Relaxed structures: SrCaIr2Si2

In SrCaIr2Si2, every Ir atom was replaced by Cu or Pd. Each began in the structure of SrCaIr2Si2, and the atoms and the lattice relaxed within its symmetry.

SrCaIr2Si2 (P4mm), relaxed in rev-vdW-DF2 (VASP):
{"group": "P4mm", "cell": {"a": 4.124, "c": 7.415}, "sites": [["Ca", "1b", 0.5, 0.5, 0.3472], ["Ir", "2c", 0, 0.5, 0.6569], ["Si", "1a", 0, 0, 0.4815], ["Si", "1b", 0.5, 0.5, 0.8299], ["Sr", "1a", 0, 0, 0.0023]]}

SrCaIr2Si2 (P4mm), relaxed in MS-PBEl (VASP):
{"group": "P4mm", "cell": {"a": 4.089, "c": 8.035}, "sites": [["Ca", "1b", 0.5, 0.5, 0.3596], ["Ir", "2c", 0, 0.5, 0.6572], ["Si", "1a", 0, 0, 0.4981], ["Si", "1b", 0.5, 0.5, 0.8135], ["Sr", "1a", 0, 0, 0.9893]]}

SrCaIr2Si2 (P4mm), relaxed in HSE12s+SOC (our DFT code):
{"group": "P4mm", "cell": {"a": 4.071, "c": 7.972}, "sites": [["Ca", "1b", 0.5, 0.5, 0.3589], ["Ir", "2c", 0, 0.5, 0.657], ["Si", "1a", 0, 0, 0.4998], ["Si", "1b", 0.5, 0.5, 0.8116], ["Sr", "1a", 0, 0, 0.9905]]}

SrCaIr2Si2 (P4mm), relaxed in vdW-DF-C09 (SIESTA):
{"group": "P4mm", "cell": {"a": 4.123, "c": 7.228}, "sites": [["Ca", "1b", 0.5, 0.5, 0.3439], ["Ir", "2c", 0, 0.5, 0.6573], ["Si", "1a", 0, 0, 0.4768], ["Si", "1b", 0.5, 0.5, 0.8363], ["Sr", "1a", 0, 0, 0.0033]]}

SrCaCu2Si2 (P4mm), relaxed in rev-vdW-DF2 (VASP):
{"group": "P4mm", "cell": {"a": 4.226, "c": 6.842}, "sites": [["Ca", "1b", 0.5, 0.5, 0.3495], ["Cu", "2c", 0, 0.5, 0.6575], ["Si", "1a", 0, 0, 0.473], ["Si", "1b", 0.5, 0.5, 0.841], ["Sr", "1a", 0, 0, 0.9962]]}

SrCaCu2Si2 (P4mm), relaxed in r2SCAN (our DFT code):
{"group": "P4mm", "cell": {"a": 4.22, "c": 6.906}, "sites": [["Ca", "1b", 0.5, 0.5, 0.3538], ["Cu", "2c", 0, 0.5, 0.6574], ["Si", "1a", 0, 0, 0.4768], ["Si", "1b", 0.5, 0.5, 0.8354], ["Sr", "1a", 0, 0, 0.994]]}

SrCaCu2Si2 (P4mm), relaxed in HSE06 (our DFT code):
{"group": "P4mm", "cell": {"a": 4.265, "c": 6.857}, "sites": [["Ca", "1b", 0.5, 0.5, 0.3513], ["Cu", "2c", 0, 0.5, 0.6578], ["Si", "1a", 0, 0, 0.4766], ["Si", "1b", 0.5, 0.5, 0.8381], ["Sr", "1a", 0, 0, 0.9931]]}

SrCaCu2Si2 (P4mm), relaxed in HSE12s+SOC (our DFT code):
{"group": "P4mm", "cell": {"a": 4.281, "c": 6.847}, "sites": [["Ca", "1b", 0.5, 0.5, 0.3512], ["Cu", "2c", 0, 0.5, 0.6579], ["Si", "1a", 0, 0, 0.4758], ["Si", "1b", 0.5, 0.5, 0.8394], ["Sr", "1a", 0, 0, 0.9926]]}

SrCaPd2Si2 (P4mm), relaxed in rev-vdW-DF2 (VASP):
{"group": "P4mm", "cell": {"a": 4.324, "c": 6.897}, "sites": [["Ca", "1b", 0.5, 0.5, 0.3417], ["Pd", "2c", 0, 0.5, 0.6568], ["Si", "1a", 0, 0, 0.4754], ["Si", "1b", 0.5, 0.5, 0.8411], ["Sr", "1a", 0, 0, 0.003]]}

SrCaPd2Si2 (P4mm), relaxed in r2SCAN (our DFT code):
{"group": "P4mm", "cell": {"a": 4.339, "c": 6.93}, "sites": [["Ca", "1b", 0.5, 0.5, 0.3455], ["Pd", "2c", 0, 0.5, 0.6565], ["Si", "1a", 0, 0, 0.4799], ["Si", "1b", 0.5, 0.5, 0.8355], ["Sr", "1a", 0, 0, 0.001]]}

SrCaPd2Si2 (P4mm), relaxed in MS-PBEl (VASP):
{"group": "P4mm", "cell": {"a": 4.345, "c": 7.0}, "sites": [["Ca", "1b", 0.5, 0.5, 0.344], ["Pd", "2c", 0, 0.5, 0.6572], ["Si", "1a", 0, 0, 0.4836], ["Si", "1b", 0.5, 0.5, 0.8319], ["Sr", "1a", 0, 0, 0.0009]]}

SrCaPd2Si2 (P4mm), relaxed in HSE06 (our DFT code):
{"group": "P4mm", "cell": {"a": 4.374, "c": 6.867}, "sites": [["Ca", "1b", 0.5, 0.5, 0.3432], ["Pd", "2c", 0, 0.5, 0.6564], ["Si", "1a", 0, 0, 0.4861], ["Si", "1b", 0.5, 0.5, 0.8312], ["Sr", "1a", 0, 0, 0.0016]]}

SrCaPd2Si2 (P4mm), relaxed in HSE12s+SOC (our DFT code):
{"group": "P4mm", "cell": {"a": 4.378, "c": 6.857}, "sites": [["Ca", "1b", 0.5, 0.5, 0.3433], ["Pd", "2c", 0, 0.5, 0.6563], ["Si", "1a", 0, 0, 0.4873], ["Si", "1b", 0.5, 0.5, 0.8301], ["Sr", "1a", 0, 0, 0.0014]]}

SrCaPd2Si2 (P4mm), relaxed in vdW-DF-C09 (SIESTA):
{"group": "P4mm", "cell": {"a": 4.31, "c": 6.843}, "sites": [["Ca", "1b", 0.5, 0.5, 0.342], ["Pd", "2c", 0, 0.5, 0.657], ["Si", "1a", 0, 0, 0.4737], ["Si", "1b", 0.5, 0.5, 0.8434], ["Sr", "1a", 0, 0, 0.0017]]}

SrCaCu2Si2 (P4mm), held on the lattice of SrCaIr2Si2, relaxed in PBEsol (our DFT code):
{"group": "P4mm", "cell": {"a": 4.081, "c": 7.55}, "sites": [["Ca", "1b", 0.5, 0.5, 0.3642], ["Cu", "2c", 0, 0.5, 0.6574], ["Si", "1a", 0, 0, 0.4833], ["Si", "1b", 0.5, 0.5, 0.8238], ["Sr", "1a", 0, 0, 0.9887]]}

SrCaCu2Si2 (P4mm), held on the lattice of SrCaIr2Si2, relaxed in rev-vdW-DF2 (VASP):
{"group": "P4mm", "cell": {"a": 4.124, "c": 7.415}, "sites": [["Ca", "1b", 0.5, 0.5, 0.3597], ["Cu", "2c", 0, 0.5, 0.6575], ["Si", "1a", 0, 0, 0.4755], ["Si", "1b", 0.5, 0.5, 0.8309], ["Sr", "1a", 0, 0, 0.9938]]}

SrCaCu2Si2 (P4mm), held on the lattice of SrCaIr2Si2, relaxed in r2SCAN (our DFT code):
{"group": "P4mm", "cell": {"a": 4.093, "c": 7.917}, "sites": [["Ca", "1b", 0.5, 0.5, 0.3726], ["Cu", "2c", 0, 0.5, 0.6572], ["Si", "1a", 0, 0, 0.4901], ["Si", "1b", 0.5, 0.5, 0.8162], ["Sr", "1a", 0, 0, 0.9815]]}

SrCaCu2Si2 (P4mm), held on the lattice of SrCaIr2Si2, relaxed in HSE06 (our DFT code):
{"group": "P4mm", "cell": {"a": 4.079, "c": 7.953}, "sites": [["Ca", "1b", 0.5, 0.5, 0.3685], ["Cu", "2c", 0, 0.5, 0.6575], ["Si", "1a", 0, 0, 0.4865], ["Si", "1b", 0.5, 0.5, 0.8207], ["Sr", "1a", 0, 0, 0.984]]}

SrCaCu2Si2 (P4mm), held on the lattice of SrCaIr2Si2, relaxed in HSE12s+SOC (our DFT code):
{"group": "P4mm", "cell": {"a": 4.07, "c": 7.97}, "sites": [["Ca", "1b", 0.5, 0.5, 0.3678], ["Cu", "2c", 0, 0.5, 0.6576], ["Si", "1a", 0, 0, 0.4847], ["Si", "1b", 0.5, 0.5, 0.8221], ["Sr", "1a", 0, 0, 0.9851]]}
